Relaxed structures: Mg

The amount of Si in Mg was varied, by putting it in place of one Mg atom in cells of 36, 24 and 16 atoms. In each cell the atoms and the lattice relaxed.

Si substituting for Mg in Mg (P63/mmc), 2.78% Si, relaxed in PBEsol (VASP):
{"group": "P-6m2", "cell": {"a": 9.498, "c": 10.193}, "sites": [["Mg", "1b", 0, 0, 0.5], ["Mg", "1c", "1/3", "2/3", 0], ["Mg", "1d", "1/3", "2/3", 0.5], ["Mg", "1e", "2/3", "1/3", 0], ["Mg", "1f", "2/3", "1/3", 0.5], ["Mg", "6l", 0.3295, 0.0021, 0], ["Mg", "6m", 0.0011, 0.3335, 0.5], ["Mg", "6n", 0.1091, 0.2182, 0.2453], ["Mg", "6n", 0.1107, 0.5554, 0.2481], ["Mg", "6n", 0.4456, 0.2228, 0.2508], ["Si", "1a", 0, 0, 0]]}

Si substituting for Mg in Mg (P63/mmc), 4.17% Si, relaxed in PBEsol (VASP):
{"group": "R32", "cell": {"a": 10.897, "c": 15.39}, "sites": [["Mg", "6c", 0, 0, 0.1676], ["Mg", "9d", 0, 0.1692, 0], ["Mg", "9d", 0, 0.6676, 0], ["Mg", "9e", 0, 0.4975, 0.5], ["Mg", "18f", 0.0027, 0.165, 0.3366], ["Mg", "18f", 0.0072, 0.5053, 0.1664], ["Si", "3b", 0, 0, 0.5]]}

Si substituting for Mg in Mg (P63/mmc), 6.25% Si, relaxed in PBEsol (VASP):
{"group": "Fmm2", "cell": {"a": 10.243, "b": 12.409, "c": 10.936}, "sites": [["Mg", "4a", 0, 0, 0.4575], ["Mg", "8b", 0.25, 0.25, 0.2888], ["Mg", "8c", 0, 0.1212, 0.204], ["Mg", "8c", 0, 0.1254, 0.7094], ["Mg", "8c", 0, 0.2444, 0.9556], ["Mg", "8d", 0.2422, 0, 0.798], ["Mg", "16e", 0.2475, 0.123, 0.0418], ["Si", "4a", 0, 0, 0.9637]]}
